Relaxed structures from a DFT study of vanadium (V, which isn't a vacancy) on Ga's site in Ga2O3 (C2/m)

They can include metastable forms and reference structures, such as a clean host or a free molecule. Learned potentials proposed many of the starting structures, and made any amorphous part.

A periodic cell (Ga31O48V, charge +2), relaxed in r2SCAN:
80
Lattice="7.5168 1.5199 -5.6385 -6.1282 7.5993 -0.0024 4.7396 7.5993 5.6432" pbc="T T T"
O 3.433 6.09 -5.303
Ga 5.219 3.041 -4.615
Ga 5.328 6.079 -4.601
O 7.289 2.973 -4.229
O 1.159 7.678 -4.234
Ga 2.151 6.041 -3.972
V 2.079 9.123 -3.975
O 4.969 1.529 -3.437
O 4.987 4.546 -3.448
O 4.966 7.598 -3.444
O 2.566 9.122 -2.324
O 2.573 3.066 -2.234
O 2.565 6.097 -2.203
O 8.707 7.594 -2.186
O 2.565 12.152 -2.19
Ga 5.428 4.551 -1.66
Ga -0.69 6.088 -1.651
Ga 5.435 7.59 -1.662
Ga -0.716 9.116 -1.651
Ga 5.435 10.646 -1.668
O 0.293 4.56 -1.376
O 6.422 6.07 -1.365
O 0.324 7.614 -1.407
O 6.42 9.119 -1.389
O 0.318 10.625 -1.414
O 6.427 12.167 -1.391
Ga 2.203 1.57 -1.104
Ga 2.203 4.56 -1.05
Ga 8.317 9.122 -1.061
Ga 8.322 6.091 -1.029
Ga 2.191 7.545 -0.975
Ga 2.189 10.7 -0.973
O 4.089 4.548 -0.358
O -2.056 6.111 -0.357
O 4.076 7.612 -0.375
O -2.07 9.085 -0.359
O 4.08 10.637 -0.374
O 10.218 9.122 -0.329
O 4.093 13.709 -0.329
O 2.033 3.019 0.337
O 2.036 9.126 0.294
O 8.127 10.642 0.332
O 2.039 6.058 0.36
O 8.121 7.609 0.36
O 2.039 12.183 0.371
O -4.156 7.593 0.474
Ga 3.929 9.123 1.034
Ga -2.202 10.633 1.044
Ga 3.83 15.211 1.036
Ga 3.922 6.068 1.054
Ga -2.131 7.593 1.065
Ga 3.924 12.18 1.061
O -0.247 7.596 1.349
O -0.29 10.626 1.338
O -0.282 4.554 1.373
O 5.815 6.075 1.401
O 5.818 9.122 1.389
O 5.831 12.186 1.36
Ga 6.801 10.646 1.645
Ga 0.767 3.091 1.682
Ga 0.722 6.073 1.686
Ga 6.8 7.599 1.68
Ga 0.728 9.124 1.655
Ga 0.683 12.153 1.655
O 3.545 4.547 2.207
O 3.552 7.603 2.195
O -2.566 9.106 2.192
O 3.57 10.642 2.192
O 3.598 13.716 2.212
O 1.199 9.113 3.424
O 1.205 12.134 3.414
O 1.137 15.2 3.471
Ga 4.025 7.599 3.968
Ga 4.032 10.638 3.971
Ga -2.103 12.16 3.977
O 5.026 9.116 4.316
O -1.099 13.68 4.314
Ga 0.824 13.627 4.536
Ga 0.815 10.626 4.571
O 2.709 10.622 5.3

A periodic cell (Ga31O48V, atomic moments summing to 1.9 μB), relaxed in r2SCAN:
80
Lattice="7.5168 1.5199 -5.6385 -6.1282 7.5993 -0.0024 4.7396 7.5993 5.6432" pbc="T T T"
O 3.417 6.078 -5.292
Ga 5.309 3.039 -4.597
Ga 5.302 6.08 -4.599
O 7.21 3.041 -4.257
O 1.085 7.611 -4.263
Ga 8.204 4.566 -3.979
Ga 2.08 6.088 -3.979
V 2.199 9.128 -3.948
O 4.93 1.523 -3.438
O 4.949 4.563 -3.437
O 4.912 7.613 -3.447
O 2.572 3.047 -2.21
O 2.558 6.087 -2.201
O 8.697 7.602 -2.203
O 2.557 12.162 -2.204
O 2.559 9.124 -2.121
Ga 5.42 4.564 -1.663
Ga -0.688 6.075 -1.671
Ga 5.411 7.603 -1.671
Ga -0.687 9.124 -1.68
Ga 5.41 10.632 -1.674
O 0.302 4.555 -1.375
O 6.417 6.088 -1.382
O 0.296 7.599 -1.363
O 6.418 9.118 -1.388
O 0.295 10.65 -1.366
O 6.417 12.146 -1.389
Ga 2.222 1.519 -1.072
Ga 2.207 4.56 -1.047
Ga 8.331 6.086 -1.046
Ga 2.2 7.59 -1.01
Ga 8.33 9.12 -1.042
Ga 2.197 10.658 -1.011
O 4.089 4.565 -0.352
O -2.019 6.064 -0.363
O -2.017 9.132 -0.364
O 10.217 9.12 -0.355
O 4.093 13.678 -0.355
O 4.096 7.599 -0.341
O 4.095 10.645 -0.345
O -4.038 7.597 0.266
O 8.16 7.599 0.344
O 2.03 3.039 0.35
O 2.034 6.078 0.36
O 2.034 9.124 0.383
O 8.157 10.639 0.351
O 2.032 12.168 0.361
Ga -2.182 7.597 1.007
Ga -2.215 10.637 1.038
Ga 3.926 12.164 1.048
Ga 3.923 15.207 1.041
Ga 3.924 6.08 1.054
Ga 3.926 9.124 1.058
O -0.309 4.569 1.379
O 5.831 6.077 1.373
O -0.296 7.599 1.382
O 5.834 9.126 1.371
O -0.308 10.637 1.382
O 5.833 12.163 1.371
Ga 6.828 7.602 1.647
Ga 0.702 6.078 1.667
Ga 0.696 9.122 1.675
Ga 6.83 10.646 1.662
Ga 0.693 12.156 1.665
O 3.558 4.556 2.203
O 3.572 7.599 2.213
O -2.606 9.101 2.189
O 3.57 10.646 2.21
O 3.573 13.684 2.202
O 1.177 9.119 3.442
O 1.181 12.146 3.433
O 1.193 15.194 3.407
Ga 4.045 7.593 3.989
Ga 4.041 10.635 3.984
Ga -2.093 12.152 3.973
O 5.044 9.117 4.263
O -1.086 13.667 4.256
Ga 0.808 10.633 4.601
Ga 0.829 13.674 4.57
O 2.703 10.638 5.288

A periodic cell (Ga31O48V, charge +1, atomic moments summing to 0.9 μB), relaxed in r2SCAN:
80
Lattice="7.5168 1.5199 -5.6385 -6.1282 7.5993 -0.0024 4.7396 7.5993 5.6432" pbc="T T T"
O 3.427 6.079 -5.3
Ga 5.295 3.035 -4.604
Ga 5.313 6.08 -4.601
O 7.273 2.993 -4.237
O 1.147 7.661 -4.243
Ga 8.241 4.585 -3.965
Ga 2.115 6.068 -3.975
V 2.181 9.126 -3.949
O 4.957 1.526 -3.438
O 4.98 4.553 -3.444
O 4.916 7.612 -3.447
O 2.571 3.056 -2.224
O 2.557 6.093 -2.199
O 8.705 7.6 -2.191
O 2.516 9.124 -2.204
O 2.556 12.159 -2.191
Ga 5.421 4.563 -1.661
Ga -0.692 6.081 -1.66
Ga 5.42 7.601 -1.67
Ga -0.701 9.122 -1.666
Ga 5.418 10.634 -1.676
O 0.295 4.558 -1.373
O 6.418 6.085 -1.376
O 0.301 7.605 -1.372
O 6.421 9.119 -1.392
O 0.298 10.643 -1.378
O 6.422 12.148 -1.395
Ga 2.205 1.542 -1.095
Ga 2.202 4.56 -1.049
Ga 8.327 6.091 -1.033
Ga 2.186 7.568 -0.986
Ga 8.329 9.121 -1.043
Ga 2.184 10.681 -0.985
O 4.086 4.56 -0.356
O -2.043 6.089 -0.361
O 4.079 7.61 -0.363
O -2.05 9.108 -0.365
O 4.081 10.639 -0.365
O 10.228 9.12 -0.342
O 4.1 13.692 -0.342
O 2.028 3.031 0.342
O -4.11 7.594 0.341
O 2.03 9.125 0.345
O 8.156 10.639 0.346
O 2.033 6.07 0.364
O 8.153 7.604 0.354
O 2.034 12.178 0.37
Ga -2.166 7.598 1.028
Ga 3.929 9.124 1.044
Ga -2.216 10.634 1.039
Ga 3.905 15.214 1.036
Ga 3.922 6.075 1.052
Ga 3.928 12.173 1.052
O -0.298 4.563 1.38
O 5.823 6.076 1.382
O -0.282 7.597 1.376
O 5.829 9.123 1.373
O -0.308 10.627 1.366
O 5.836 12.174 1.361
Ga 6.821 10.646 1.649
Ga 0.71 6.076 1.682
Ga 6.818 7.6 1.656
Ga 0.706 9.121 1.67
Ga 0.683 12.151 1.661
O 3.551 4.55 2.203
O 3.567 7.602 2.202
O -2.612 9.098 2.189
O 3.572 10.646 2.197
O 3.603 13.705 2.204
O 1.192 9.114 3.435
O 1.193 12.136 3.424
O 1.165 15.195 3.432
Ga 4.04 7.592 3.976
Ga 4.036 10.638 3.973
Ga -2.097 12.149 3.972
O 5.032 9.118 4.284
O -1.093 13.666 4.281
Ga 0.824 13.65 4.547
Ga 0.813 10.624 4.591
O 2.714 10.629 5.295

A periodic cell (Ga31O48V, charge +2), relaxed in r2SCAN:
80
Lattice="7.5168 1.5199 -5.6385 -6.1282 7.5993 -0.0024 4.7396 7.5993 5.6432" pbc="T T T"
O 3.452 6.117 -5.28
Ga 5.327 6.012 -4.672
Ga 5.296 3.024 -4.602
O 7.205 3.043 -4.276
O 1.079 7.594 -4.27
Ga 8.203 4.558 -3.978
Ga 2.08 6.075 -3.993
Ga 2.038 9.118 -3.963
O 4.945 4.57 -3.461
O 4.928 1.514 -3.433
O 5.024 7.719 -3.445
O 2.587 3.043 -2.197
O 2.597 6.098 -2.227
O 8.672 7.603 -2.217
O 2.588 9.126 -2.214
O 2.579 12.147 -2.216
Ga 5.418 4.546 -1.69
Ga -0.693 6.078 -1.669
Ga -0.708 9.1 -1.672
Ga 5.46 7.593 -1.558
Ga 5.456 10.642 -1.55
O 0.301 4.557 -1.364
O 6.427 6.067 -1.426
O 0.3 7.595 -1.354
O 6.441 9.117 -1.397
O 0.277 10.626 -1.375
O 6.423 12.17 -1.406
Ga 2.203 1.531 -1.054
Ga 2.21 4.58 -1.075
Ga 2.209 7.604 -1.065
Ga 8.339 6.071 -1.045
Ga 8.351 9.113 -1.033
Ga 2.191 10.639 -1.048
O 4.089 4.574 -0.373
O 4.083 13.675 -0.351
O -2.026 6.134 -0.322
O 4.085 7.604 -0.346
O -2.028 9.056 -0.312
O 10.216 9.116 -0.349
O 4.078 10.631 -0.343
O 2.032 6.082 0.341
O 8.15 7.594 0.348
O 2.026 9.107 0.342
O 8.156 10.65 0.338
O 2.021 12.151 0.344
O 2.062 3.001 0.379
O -4.032 7.598 0.433
Ga -2.193 10.711 0.982
Ga 3.908 15.191 1.045
Ga 3.92 6.091 1.058
V -2.202 7.598 1.146
Ga 3.917 9.12 1.07
Ga 3.906 12.159 1.058
O -0.36 7.594 1.338
O -0.318 4.568 1.363
O 5.828 6.088 1.366
O 5.836 9.121 1.369
O -0.327 10.631 1.379
O 5.83 12.154 1.364
Ga 0.721 9.143 1.644
Ga 0.73 6.052 1.652
Ga 6.835 7.603 1.683
Ga 6.839 10.64 1.671
Ga 0.692 12.165 1.655
O 3.552 4.554 2.201
O 3.547 7.598 2.212
O -2.492 8.992 2.2
O 3.548 10.635 2.207
O 3.547 13.677 2.213
O 1.148 9.094 3.411
O 1.179 12.153 3.429
O 1.171 15.199 3.466
Ga 4.035 7.599 3.982
Ga 4.057 10.63 3.966
Ga -2.107 12.174 3.976
O 5.047 9.11 4.284
O -1.091 13.682 4.281
Ga 0.821 10.625 4.564
Ga 0.812 13.662 4.573
O 2.701 10.627 5.256

A periodic cell (Ga31O48V, atomic moments summing to 1.9 μB), relaxed in r2SCAN:
80
Lattice="7.5168 1.5199 -5.6385 -6.1282 7.5993 -0.0024 4.7396 7.5993 5.6432" pbc="T T T"
O 3.42 6.072 -5.287
Ga 5.313 3.038 -4.597
Ga 5.311 6.07 -4.594
O 7.222 3.04 -4.266
O 1.091 7.6 -4.27
Ga 8.22 4.559 -3.972
Ga 2.085 6.079 -3.982
Ga 2.09 9.12 -3.982
O 4.949 1.518 -3.442
O 4.952 4.553 -3.435
O 4.95 7.574 -3.415
O 2.566 3.044 -2.208
O 2.562 6.079 -2.208
O 8.693 7.6 -2.199
O 2.564 9.116 -2.208
O 2.567 12.157 -2.202
Ga 5.427 4.554 -1.661
Ga -0.705 6.068 -1.67
Ga -0.705 9.118 -1.672
Ga 5.429 10.639 -1.651
Ga 5.431 7.591 -1.648
O 0.3 4.554 -1.378
O 6.428 6.07 -1.366
O 0.288 7.594 -1.377
O 6.426 9.116 -1.372
O 0.299 10.634 -1.38
O 6.425 12.16 -1.369
Ga 2.201 7.597 -1.05
Ga 2.206 1.526 -1.048
Ga 2.207 4.561 -1.046
Ga 8.335 6.078 -1.04
Ga 8.333 9.119 -1.038
Ga 2.205 10.635 -1.048
O 4.094 4.567 -0.354
O -2.037 6.033 -0.365
O 10.221 9.118 -0.352
O -2.036 9.159 -0.366
O 4.093 13.678 -0.354
O 4.091 7.6 -0.35
O 4.091 10.636 -0.348
O 2.037 6.08 0.349
O -4.111 7.597 0.33
O 2.036 9.118 0.349
O 2.031 3.043 0.353
O 8.164 7.598 0.356
O 8.162 10.637 0.355
O 2.034 12.156 0.352
Ga 3.927 6.083 1.044
V -2.19 7.596 1.029
Ga 3.926 9.119 1.047
Ga -2.207 10.644 1.041
Ga 3.919 12.154 1.045
Ga 3.923 15.196 1.042
O -0.296 4.557 1.38
O 5.834 6.086 1.38
O -0.271 7.598 1.367
O 5.834 9.119 1.378
O -0.296 10.644 1.375
O 5.827 12.159 1.376
Ga 0.716 6.067 1.665
Ga 6.836 7.603 1.67
Ga 0.712 9.132 1.662
Ga 6.828 10.642 1.664
Ga 0.702 12.164 1.661
O 3.56 4.565 2.202
O 3.56 7.6 2.204
O -2.569 9.142 2.222
O 3.56 10.636 2.207
O 3.561 13.676 2.2
O 1.174 9.115 3.436
O 1.175 12.152 3.434
O 1.186 15.197 3.44
Ga 4.037 7.595 3.977
Ga 4.04 10.634 3.98
Ga -2.092 12.155 3.973
O 5.037 9.114 4.262
O -1.093 13.674 4.259
Ga 0.815 10.635 4.596
Ga 0.815 13.669 4.592
O 2.704 10.629 5.286

A periodic cell (Ga31O48V, charge -2, atomic moments summing to 3.5 μB), relaxed in r2SCAN:
80
Lattice="7.5168 1.5199 -5.6385 -6.1282 7.5993 -0.0024 4.7396 7.5993 5.6432" pbc="T T T"
O 3.405 6.051 -5.297
Ga 5.318 3.035 -4.592
Ga 5.31 6.078 -4.584
O 1.09 7.598 -4.257
O 7.223 3.041 -4.25
Ga 8.236 4.557 -3.969
Ga 2.098 6.082 -3.974
Ga 2.113 9.117 -3.984
O 4.952 1.517 -3.438
O 4.946 4.54 -3.431
O 4.877 7.499 -3.398
O 2.556 3.047 -2.215
O 2.55 6.076 -2.197
O 8.725 7.589 -2.183
O 2.562 9.113 -2.2
O 2.566 12.164 -2.193
Ga 5.432 4.559 -1.662
Ga -0.716 6.072 -1.658
Ga 5.418 7.59 -1.679
Ga -0.708 9.125 -1.661
Ga 5.418 10.638 -1.689
O 0.3 4.557 -1.385
O 6.434 6.075 -1.354
O 0.289 7.598 -1.379
O 6.422 9.115 -1.373
O 0.311 10.641 -1.383
O 6.43 12.152 -1.368
Ga 2.211 1.518 -1.044
Ga 2.205 4.558 -1.044
Ga 8.338 6.079 -1.034
Ga 2.198 7.596 -1.04
Ga 8.334 9.12 -1.049
Ga 2.215 10.636 -1.049
O 4.099 4.575 -0.354
O -2.049 5.979 -0.388
O -2.047 9.214 -0.397
O 4.096 7.602 -0.346
O 10.23 9.115 -0.344
O 4.102 10.64 -0.347
O 4.102 13.674 -0.347
O 2.018 3.062 0.336
O 2.044 6.077 0.349
O -4.186 7.597 0.274
O 2.047 9.13 0.348
O 8.168 7.6 0.354
O 8.164 10.627 0.354
O 2.039 12.157 0.354
Ga 3.928 6.086 1.04
V -2.22 7.597 0.991
Ga 3.929 9.123 1.041
Ga -2.208 10.636 1.038
Ga 3.925 12.157 1.045
Ga 3.927 15.196 1.049
O -0.288 4.553 1.394
O 5.835 6.083 1.379
O -0.209 7.597 1.424
O 5.833 9.119 1.377
O -0.289 10.64 1.378
O 5.828 12.163 1.379
Ga 0.724 6.072 1.678
Ga 6.838 7.602 1.665
Ga 0.723 9.123 1.673
Ga 6.829 10.643 1.659
Ga 0.705 12.159 1.663
O 3.561 4.573 2.196
O 3.563 7.604 2.202
O -2.643 9.216 2.231
O 3.563 10.641 2.205
O 3.562 13.676 2.202
O 1.173 12.148 3.432
O 1.197 15.195 3.425
O 1.207 9.127 3.451
Ga 4.041 7.592 3.978
Ga 4.034 10.639 3.983
Ga -2.093 12.144 3.967
O 5.035 9.12 4.245
O -1.094 13.665 4.242
Ga 0.818 10.637 4.602
Ga 0.819 13.675 4.601
O 2.71 10.622 5.3

A periodic cell (Ga31O48V, charge -2, atomic moments summing to 1.9 μB), relaxed in r2SCAN:
80
Lattice="7.5168 1.5199 -5.6385 -6.1282 7.5993 -0.0024 4.7396 7.5993 5.6432" pbc="T T T"
O 3.412 6.062 -5.29
Ga 5.317 3.036 -4.592
Ga 5.31 6.077 -4.579
O 7.222 3.039 -4.255
O 1.089 7.598 -4.261
Ga 8.228 4.558 -3.97
Ga 2.092 6.079 -3.977
Ga 2.106 9.117 -3.989
O 4.946 1.515 -3.438
O 4.946 4.541 -3.432
O 4.903 7.528 -3.403
O 2.559 3.048 -2.209
O 2.557 6.076 -2.201
O 8.716 7.59 -2.188
O 2.563 9.113 -2.206
O 2.571 12.158 -2.197
Ga 5.43 4.555 -1.661
Ga -0.717 6.069 -1.66
Ga 5.428 7.586 -1.668
Ga -0.712 9.12 -1.662
Ga 5.426 10.642 -1.674
O 0.3 4.557 -1.383
O 6.436 6.069 -1.358
O 0.288 7.594 -1.39
O 6.427 9.115 -1.378
O 0.306 10.634 -1.385
O 6.432 12.158 -1.364
Ga 2.211 10.634 -1.051
Ga 2.206 1.522 -1.047
Ga 2.206 4.561 -1.042
Ga 8.339 6.075 -1.038
Ga 2.199 7.597 -1.046
Ga 8.336 9.12 -1.048
O 4.099 4.574 -0.352
O -2.05 5.992 -0.376
O -2.049 9.204 -0.382
O 4.097 7.603 -0.348
O 10.228 9.115 -0.344
O 4.101 10.636 -0.346
O 4.1 13.673 -0.347
O 2.023 3.054 0.343
O 2.041 6.076 0.345
O -4.152 7.597 0.288
O 2.043 9.127 0.344
O 8.167 7.599 0.352
O 8.162 10.631 0.353
O 2.036 12.154 0.351
Ga 3.927 6.087 1.04
V -2.208 7.597 1.017
Ga 3.925 9.121 1.045
Ga -2.207 10.642 1.045
Ga 3.92 12.152 1.046
Ga 3.926 15.194 1.048
O -0.289 4.558 1.39
O 5.833 6.088 1.381
O -0.225 7.599 1.372
O 5.831 9.12 1.377
O -0.291 10.639 1.376
O 5.824 12.159 1.382
Ga 0.722 6.076 1.674
Ga 6.841 7.604 1.67
Ga 0.72 9.122 1.67
Ga 6.83 10.642 1.663
Ga 0.701 12.162 1.661
O 3.557 4.576 2.197
O 3.558 7.603 2.204
O -2.611 9.191 2.227
O 3.556 10.637 2.208
O 3.555 13.673 2.202
O 1.197 9.127 3.448
O 1.173 12.151 3.431
O 1.2 15.197 3.433
Ga 4.04 7.595 3.979
Ga 4.033 10.639 3.985
Ga -2.094 12.148 3.967
O 5.036 9.121 4.248
O -1.094 13.668 4.246
Ga 0.819 10.64 4.601
Ga 0.815 13.673 4.595
O 2.708 10.626 5.301

A periodic cell (Ga31O48V, charge -1, atomic moments summing to 2.7 μB), relaxed in r2SCAN:
80
Lattice="7.5168 1.5199 -5.6385 -6.1282 7.5993 -0.0024 4.7396 7.5993 5.6432" pbc="T T T"
O 3.413 6.062 -5.287
Ga 5.318 3.036 -4.594
Ga 5.313 6.077 -4.581
O 7.224 3.041 -4.258
O 1.091 7.598 -4.264
Ga 8.227 4.559 -3.97
Ga 2.09 6.079 -3.977
Ga 2.103 9.118 -3.991
O 4.952 1.515 -3.439
O 4.95 4.541 -3.432
O 4.906 7.528 -3.403
O 2.555 3.048 -2.211
O 2.551 6.076 -2.201
O 8.712 7.59 -2.186
O 2.557 9.112 -2.208
O 2.567 12.158 -2.197
Ga 5.431 4.555 -1.662
Ga -0.716 6.068 -1.661
Ga 5.429 7.585 -1.668
Ga -0.711 9.122 -1.662
Ga 5.427 10.641 -1.674
O 0.298 4.557 -1.382
O 6.435 6.069 -1.354
O 0.284 7.595 -1.387
O 6.424 9.114 -1.374
O 0.305 10.635 -1.383
O 6.43 12.157 -1.361
Ga 2.21 10.634 -1.051
Ga 2.204 1.522 -1.047
Ga 2.205 4.56 -1.041
Ga 8.337 6.075 -1.036
Ga 2.196 7.597 -1.045
Ga 8.334 9.119 -1.047
O 4.098 4.574 -0.355
O -2.052 5.992 -0.381
O 4.095 7.603 -0.35
O -2.051 9.204 -0.386
O 4.098 13.673 -0.351
O 10.226 9.114 -0.349
O 4.1 10.637 -0.349
O 2.024 3.054 0.346
O 2.043 6.076 0.348
O -4.151 7.597 0.289
O 2.045 9.128 0.347
O 8.168 7.599 0.358
O 8.163 10.63 0.357
O 2.039 12.155 0.356
Ga 3.929 6.088 1.039
V -2.206 7.598 1.017
Ga 3.927 9.121 1.044
Ga -2.205 10.642 1.044
Ga 3.923 12.152 1.046
Ga 3.928 15.194 1.046
O -0.286 4.56 1.389
O 5.836 6.088 1.379
O -0.224 7.599 1.373
O 5.834 9.12 1.375
O -0.288 10.638 1.375
O 5.826 12.159 1.38
Ga 0.722 6.078 1.674
Ga 6.838 7.604 1.67
Ga 0.719 9.121 1.671
Ga 6.828 10.643 1.663
Ga 0.699 12.161 1.66
O 3.561 4.577 2.197
O 3.563 7.604 2.205
O -2.609 9.191 2.228
O 3.56 10.637 2.208
O 3.56 13.673 2.202
O 1.193 9.127 3.449
O 1.169 12.151 3.431
O 1.196 15.197 3.432
Ga 4.043 7.594 3.979
Ga 4.034 10.64 3.985
Ga -2.092 12.146 3.966
O 5.033 9.121 4.25
O -1.097 13.667 4.248
Ga 0.817 10.64 4.602
Ga 0.813 13.672 4.596
O 2.707 10.625 5.297

A periodic cell (Ga31O48V, charge +1, atomic moments summing to 0.9 μB), relaxed in r2SCAN:
80
Lattice="7.5168 1.5199 -5.6385 -6.1282 7.5993 -0.0024 4.7396 7.5993 5.6432" pbc="T T T"
O 3.427 6.09 -5.286
Ga 5.303 3.032 -4.598
Ga 5.311 6.048 -4.623
O 7.215 3.036 -4.272
O 1.086 7.597 -4.272
Ga 8.208 4.556 -3.975
Ga 2.078 6.074 -3.986
Ga 2.065 9.115 -3.967
O 4.937 1.515 -3.438
O 4.949 4.561 -3.443
O 5.006 7.638 -3.44
O 2.577 3.043 -2.203
O 2.579 6.087 -2.217
O 8.673 7.603 -2.211
O 2.578 9.118 -2.207
O 2.573 12.148 -2.209
Ga 5.422 4.55 -1.668
Ga -0.699 6.068 -1.672
Ga -0.709 9.109 -1.673
Ga 5.431 7.593 -1.62
Ga 5.425 10.632 -1.617
O 0.301 4.552 -1.372
O 6.422 6.071 -1.392
O 0.291 7.592 -1.37
O 6.427 9.114 -1.385
O 0.288 10.628 -1.378
O 6.417 12.156 -1.387
Ga 2.207 1.533 -1.052
Ga 2.21 4.567 -1.056
Ga 2.202 7.596 -1.055
Ga 8.332 6.074 -1.043
Ga 8.332 9.113 -1.031
Ga 2.196 10.635 -1.044
O 4.09 4.566 -0.355
O 10.214 9.115 -0.351
O 4.086 13.676 -0.354
O -2.029 6.072 -0.34
O 4.085 7.599 -0.346
O -2.029 9.118 -0.334
O 4.081 10.627 -0.343
O 2.03 6.081 0.348
O 2.025 9.105 0.349
O 8.157 10.641 0.349
O 2.028 12.152 0.348
O 2.042 3.022 0.364
O -4.047 7.595 0.403
O 8.156 7.594 0.355
Ga -2.201 10.665 1.025
Ga 3.914 15.193 1.043
Ga 3.924 6.084 1.052
V -2.184 7.594 1.07
Ga 3.92 9.114 1.061
Ga 3.911 12.152 1.051
O -0.332 7.592 1.328
O -0.306 4.557 1.37
O 5.832 6.085 1.381
O 5.834 9.117 1.381
O -0.305 10.64 1.376
O 5.824 12.154 1.372
Ga 0.719 6.052 1.658
Ga 6.836 7.601 1.681
Ga 0.711 9.137 1.655
Ga 6.829 10.639 1.666
Ga 0.7 12.164 1.66
O 3.556 4.558 2.205
O 3.553 7.595 2.211
O -2.509 9.071 2.199
O 3.554 10.631 2.211
O 3.552 13.674 2.205
O 1.152 9.098 3.423
O 1.178 12.148 3.435
O 1.181 15.196 3.461
Ga 4.034 7.594 3.982
Ga 4.046 10.627 3.979
Ga -2.096 12.161 3.978
O 5.044 9.107 4.28
O -1.09 13.677 4.276
Ga 0.811 10.625 4.584
Ga 0.815 13.66 4.583
O 2.698 10.626 5.276

A periodic cell (Ga63O96V, charge +2), relaxed in r2SCAN:
160
Lattice="0 -12.1589 0 10.8679 0 5.6456 -2.7772 -6.0795 11.2817" pbc="T T T"
O -0.287 -10.634 1.37
O -0.284 -7.599 1.372
O -0.284 -4.554 1.372
O -0.288 -1.521 1.37
Ga 0.663 -12.157 1.698
Ga 0.703 -9.113 1.675
Ga 0.706 -6.076 1.667
Ga 0.703 -3.04 1.676
O 3.636 -10.767 2.215
O 3.566 -7.615 2.202
O 3.566 -4.538 2.201
O 3.634 -1.389 2.213
O 1.215 -12.159 3.442
O 1.217 -9.136 3.437
O 1.197 -6.079 3.438
O 1.217 -3.023 3.438
Ga 4.03 -7.592 3.984
Ga 4.03 -4.566 3.982
Ga 4.068 -10.639 4.097
Ga 4.066 -1.521 4.095
O 5.059 -12.159 4.247
O 5.036 -9.118 4.24
O 5.036 -3.04 4.239
O 5.034 -6.079 4.258
Ga 0.806 -13.678 4.607
Ga 6.974 -12.158 4.62
Ga 0.806 -10.64 4.606
Ga 6.956 -9.114 4.601
Ga 0.829 -7.601 4.598
Ga 6.948 -6.079 4.599
Ga 0.828 -4.558 4.598
Ga 6.955 -3.045 4.602
O 2.697 -13.672 5.305
O 8.841 -12.159 5.294
O 2.698 -10.643 5.305
O 8.833 -9.126 5.29
O 2.712 -7.602 5.299
O 8.834 -6.079 5.292
O 2.712 -4.555 5.299
O 8.832 -3.032 5.29
O 0.645 -12.158 5.997
O 6.771 -10.638 5.991
O 0.654 -9.122 5.996
O 6.777 -7.602 5.991
O 0.66 -6.08 6.001
O 6.777 -4.555 5.991
O 0.655 -3.037 5.997
O 6.77 -1.518 5.991
Ga 2.52 -12.159 6.714
Ga 8.662 -10.634 6.697
Ga 2.53 -9.109 6.705
Ga 8.666 -7.597 6.694
Ga 2.54 -6.079 6.691
Ga 8.666 -4.561 6.694
Ga 2.531 -3.049 6.704
Ga 8.661 -1.524 6.698
O -1.683 -13.684 7.026
O 4.443 -12.154 7.001
O -1.685 -10.628 7.025
O 4.443 -9.119 7.015
O -1.669 -7.59 7.042
O 4.445 -6.076 7.029
O -1.668 -4.561 7.043
O 4.444 -3.032 7.015
Ga -0.675 -15.195 7.308
Ga 5.445 -13.672 7.317
Ga -0.698 -12.155 7.298
Ga 5.445 -10.636 7.317
Ga -0.678 -9.115 7.306
Ga 5.446 -7.597 7.303
Ga -0.662 -6.075 7.317
Ga 5.446 -4.553 7.303
O 8.308 -12.158 7.847
O 2.17 -13.683 7.853
O 2.169 -10.635 7.853
O 8.305 -9.118 7.85
O 2.168 -7.592 7.865
O 8.313 -6.079 7.853
O 2.168 -4.567 7.865
O 8.304 -3.04 7.85
O -0.183 -15.199 9.089
O 5.917 -13.678 9.088
O -0.204 -12.158 9.069
O 5.918 -10.64 9.088
O -0.184 -9.119 9.086
O 5.916 -7.603 9.08
O -0.203 -6.079 9.115
O 5.917 -4.555 9.081
Ga 2.672 -13.68 9.612
Ga 8.765 -12.161 9.628
Ga 2.671 -10.642 9.612
Ga 8.78 -9.121 9.626
Ga 2.673 -7.59 9.623
Ga 8.8 -6.083 9.624
Ga 2.673 -4.573 9.622
Ga 8.78 -3.044 9.626
O 3.642 -15.207 9.938
O 9.778 -13.677 9.905
O 3.656 -12.16 9.912
O 9.778 -10.646 9.905
O 3.643 -9.115 9.935
O 9.792 -7.608 9.912
O 9.792 -4.556 9.912
O 3.661 -6.081 9.957
Ga -0.565 -16.703 10.222
Ga 5.568 -15.198 10.241
Ga -0.569 -13.668 10.219
Ga 5.564 -12.16 10.249
Ga -0.57 -10.649 10.219
Ga 5.568 -9.121 10.24
Ga -0.564 -7.616 10.22
Ga 5.585 -6.08 10.227
O 7.448 -15.205 10.941
O 1.324 -13.672 10.917
O 7.441 -12.16 10.945
O 1.323 -10.643 10.917
O 7.448 -9.114 10.94
O 7.46 -6.08 10.936
O 1.337 -16.781 10.976
O 1.337 -7.541 10.976
O 5.38 -13.688 11.647
O -0.731 -12.158 11.632
O 5.38 -10.63 11.646
O 5.39 -7.586 11.642
O 5.389 -4.573 11.642
O -0.698 -15.239 11.667
O -0.7 -9.077 11.665
O -0.665 -6.077 11.729
Ga 1.175 -15.13 12.262
Ga 7.274 -13.684 12.342
Ga 1.141 -12.156 12.334
Ga 7.272 -10.635 12.342
Ga 1.175 -9.181 12.261
Ga 7.295 -7.597 12.336
Ga 7.295 -4.564 12.336
V 1.148 -6.076 12.438
O 2.993 -6.078 12.646
O 3.035 -15.216 12.677
O 3.044 -12.157 12.658
O 3.036 -9.099 12.674
Ga 4.093 -16.697 12.948
Ga 4.05 -10.641 12.95
Ga 4.094 -7.618 12.947
Ga 4.051 -13.673 12.95
O 6.915 -15.21 13.5
O 6.917 -12.16 13.5
O 6.914 -9.108 13.501
O 6.918 -6.08 13.499
O 4.51 -16.732 14.716
O 4.521 -13.683 14.719
O 4.521 -10.634 14.718
O 4.509 -7.584 14.716
Ga 7.398 -15.208 15.271
Ga 7.397 -12.163 15.272
Ga 7.397 -9.118 15.271
Ga 7.401 -6.084 15.268
O 8.406 -16.727 15.579
O 8.4 -13.688 15.563
O 8.399 -10.637 15.562
O 8.407 -7.598 15.579
